Relaxed structures: MnIr3O8

A uniaxial stress strained MnIr3O8 along [11-20]. Positive strain is tensile. The atoms and the rest of the lattice relaxed, so that the only stress is the imposed one.

MnIr3O8 (R-3m), -1% uniaxial strain along [11-20], spin-polarized, relaxed in rev-vdW-DF2 (VASP):
{"group": "C2/m", "cell": {"a": 9.308, "b": 6.108, "c": 5.57, "beta": 117.52}, "sites": [["Ir", "2b", 0, 0.5, 0], ["Ir", "4f", 0.25, 0.25, 0.5], ["Mn", "2a", 0, 0, 0], ["O", "4i", 0.2327, 0, 0.2496], ["O", "4i", 0.238, 0.5, 0.2582], ["O", "8j", 0.0103, 0.2427, 0.2356]]}

MnIr3O8 (R-3m), +1% uniaxial strain along [11-20], spin-polarized, relaxed in rev-vdW-DF2 (VASP):
{"group": "C2/m", "cell": {"a": 9.181, "b": 6.231, "c": 5.545, "beta": 117.42}, "sites": [["Ir", "2b", 0, 0.5, 0], ["Ir", "4f", 0.25, 0.25, 0.5], ["Mn", "2a", 0, 0, 0], ["O", "4i", 0.2344, 0, 0.2547], ["O", "4i", 0.2397, 0.5, 0.2639], ["O", "8j", 0.0085, 0.2433, 0.2316]]}

MnIr3O8 (R-3m), +2% uniaxial strain along [11-20], spin-polarized, relaxed in rev-vdW-DF2 (VASP):
{"group": "C2/m", "cell": {"a": 9.113, "b": 6.293, "c": 5.534, "beta": 117.33}, "sites": [["Ir", "2b", 0, 0.5, 0], ["Ir", "4f", 0.25, 0.25, 0.5], ["Mn", "2a", 0, 0, 0], ["O", "4i", 0.2351, 0, 0.2569], ["O", "4i", 0.2406, 0.5, 0.2664], ["O", "8j", 0.0076, 0.2436, 0.2298]]}

MnIr3O8 (R-3m), +2% uniaxial strain along [11-20], other dimensions held, spin-polarized, relaxed in rev-vdW-DF2 (VASP):
{"group": "C2/m", "cell": {"a": 9.245, "b": 6.293, "c": 5.557, "beta": 117.48}, "sites": [["Ir", "2b", 0, 0.5, 0], ["Ir", "4f", 0.25, 0.25, 0.5], ["Mn", "2a", 0, 0, 0], ["O", "4i", 0.2332, 0, 0.2561], ["O", "4i", 0.2381, 0.5, 0.2653], ["O", "8j", 0.01, 0.2439, 0.2311]]}
